Relaxed structures: Pb4SnTe5

Biaxial strain was applied to Pb4SnTe5 in the (0001) plane. Positive strain is tensile. Indices refer to the conventional cell of the ordered crystal (R-3m). On the cubic axes of the simpler crystal in which Sn and Pb aren't told apart, (0001) is of the type {111}. The atoms and the rest of the lattice relaxed, so that the only stress is the imposed one.

Pb4SnTe5 (R-3m), relaxed in r2SCAN+rVV10 (our DFT code):
{"group": "R-3m", "cell": {"a": 4.567, "c": 55.955}, "sites": [["Pb", "6c", 0, 0, 0.2003], ["Pb", "6c", 0, 0, 0.399], ["Sn", "3a", 0, 0, 0], ["Te", "3b", 0, 0, 0.5], ["Te", "6c", 0, 0, 0.0993], ["Te", "6c", 0, 0, 0.3016]]}

Pb4SnTe5 (R-3m), -1% biaxial strain in the (0001) plane, relaxed in r2SCAN (our DFT code):
{"group": "R-3m", "cell": {"a": 4.551, "c": 56.913}, "sites": [["Pb", "6c", 0, 0, 0.2003], ["Pb", "6c", 0, 0, 0.399], ["Sn", "3a", 0, 0, 0], ["Te", "3b", 0, 0, 0.5], ["Te", "6c", 0, 0, 0.0993], ["Te", "6c", 0, 0, 0.3016]]}

Pb4SnTe5 (R-3m), -1% biaxial strain in the (0001) plane, relaxed in PBEsol (our DFT code):
{"group": "R-3m", "cell": {"a": 4.488, "c": 56.163}, "sites": [["Pb", "6c", 0, 0, 0.2003], ["Pb", "6c", 0, 0, 0.399], ["Sn", "3a", 0, 0, 0], ["Te", "3b", 0, 0, 0.5], ["Te", "6c", 0, 0, 0.0993], ["Te", "6c", 0, 0, 0.3016]]}

Pb4SnTe5 (R-3m), -1% biaxial strain in the (0001) plane, relaxed in r2SCAN+rVV10 (our DFT code):
{"group": "R-3m", "cell": {"a": 4.519, "c": 56.569}, "sites": [["Pb", "6c", 0, 0, 0.2003], ["Pb", "6c", 0, 0, 0.399], ["Sn", "3a", 0, 0, 0], ["Te", "3b", 0, 0, 0.5], ["Te", "6c", 0, 0, 0.0993], ["Te", "6c", 0, 0, 0.3016]]}

Pb4SnTe5 (R-3m), -2% biaxial strain in the (0001) plane, relaxed in r2SCAN (our DFT code):
{"group": "R-3m", "cell": {"a": 4.505, "c": 57.479}, "sites": [["Pb", "6c", 0, 0, 0.2003], ["Pb", "6c", 0, 0, 0.399], ["Sn", "3a", 0, 0, 0], ["Te", "3b", 0, 0, 0.5], ["Te", "6c", 0, 0, 0.0993], ["Te", "6c", 0, 0, 0.3016]]}

Pb4SnTe5 (R-3m), -2% biaxial strain in the (0001) plane, relaxed in PBEsol (our DFT code):
{"group": "R-3m", "cell": {"a": 4.442, "c": 56.757}, "sites": [["Pb", "6c", 0, 0, 0.2003], ["Pb", "6c", 0, 0, 0.399], ["Sn", "3a", 0, 0, 0], ["Te", "3b", 0, 0, 0.5], ["Te", "6c", 0, 0, 0.0993], ["Te", "6c", 0, 0, 0.3016]]}

Pb4SnTe5 (R-3m), -2% biaxial strain in the (0001) plane, relaxed in r2SCAN+rVV10 (our DFT code):
{"group": "R-3m", "cell": {"a": 4.473, "c": 57.154}, "sites": [["Pb", "6c", 0, 0, 0.2003], ["Pb", "6c", 0, 0, 0.399], ["Sn", "3a", 0, 0, 0], ["Te", "3b", 0, 0, 0.5], ["Te", "6c", 0, 0, 0.0993], ["Te", "6c", 0, 0, 0.3016]]}

Pb4SnTe5 (R-3m), -3% biaxial strain in the (0001) plane, relaxed in r2SCAN (our DFT code):
{"group": "R-3m", "cell": {"a": 4.459, "c": 58.049}, "sites": [["Pb", "6c", 0, 0, 0.2003], ["Pb", "6c", 0, 0, 0.399], ["Sn", "3a", 0, 0, 0], ["Te", "3b", 0, 0, 0.5], ["Te", "6c", 0, 0, 0.0993], ["Te", "6c", 0, 0, 0.3017]]}

Pb4SnTe5 (R-3m), -3% biaxial strain in the (0001) plane, relaxed in PBEsol (our DFT code):
{"group": "R-3m", "cell": {"a": 4.397, "c": 57.42}, "sites": [["Pb", "6c", 0, 0, 0.2003], ["Pb", "6c", 0, 0, 0.399], ["Sn", "3a", 0, 0, 0], ["Te", "3b", 0, 0, 0.5], ["Te", "6c", 0, 0, 0.0992], ["Te", "6c", 0, 0, 0.3017]]}

Pb4SnTe5 (R-3m), -3% biaxial strain in the (0001) plane, relaxed in r2SCAN+rVV10 (our DFT code):
{"group": "R-3m", "cell": {"a": 4.428, "c": 57.744}, "sites": [["Pb", "6c", 0, 0, 0.2003], ["Pb", "6c", 0, 0, 0.399], ["Sn", "3a", 0, 0, 0], ["Te", "3b", 0, 0, 0.5], ["Te", "6c", 0, 0, 0.0992], ["Te", "6c", 0, 0, 0.3017]]}

Pb4SnTe5 (R-3m), -3% biaxial strain in the (0001) plane, relaxed in rev-vdW-DF2 (CP2K):
{"group": "R-3m", "cell": {"a": 4.501, "c": 58.612}, "sites": [["Pb", "6c", 0, 0, 0.2002], ["Pb", "6c", 0, 0, 0.3992], ["Sn", "3a", 0, 0, 0], ["Te", "3b", 0, 0, 0.5], ["Te", "6c", 0, 0, 0.0994], ["Te", "6c", 0, 0, 0.3013]]}

Pb4SnTe5 (R-3m), -3% biaxial strain in the (0001) plane, other dimensions held, relaxed in r2SCAN (our DFT code):
{"group": "R-3m", "cell": {"a": 4.459, "c": 56.349}, "sites": [["Pb", "6c", 0, 0, 0.2003], ["Pb", "6c", 0, 0, 0.3989], ["Sn", "3a", 0, 0, 0], ["Te", "3b", 0, 0, 0.5], ["Te", "6c", 0, 0, 0.0992], ["Te", "6c", 0, 0, 0.3017]]}

Pb4SnTe5 (R-3m), -3% biaxial strain in the (0001) plane, other dimensions held, relaxed in PBEsol (our DFT code):
{"group": "R-3m", "cell": {"a": 4.397, "c": 55.571}, "sites": [["Pb", "6c", 0, 0, 0.2003], ["Pb", "6c", 0, 0, 0.3989], ["Sn", "3a", 0, 0, 0], ["Te", "3b", 0, 0, 0.5], ["Te", "6c", 0, 0, 0.0992], ["Te", "6c", 0, 0, 0.3017]]}

Pb4SnTe5 (R-3m), -3% biaxial strain in the (0001) plane, other dimensions held, relaxed in r2SCAN+rVV10 (our DFT code):
{"group": "R-3m", "cell": {"a": 4.428, "c": 55.997}, "sites": [["Pb", "6c", 0, 0, 0.2003], ["Pb", "6c", 0, 0, 0.3989], ["Sn", "3a", 0, 0, 0], ["Te", "3b", 0, 0, 0.5], ["Te", "6c", 0, 0, 0.0992], ["Te", "6c", 0, 0, 0.3017]]}
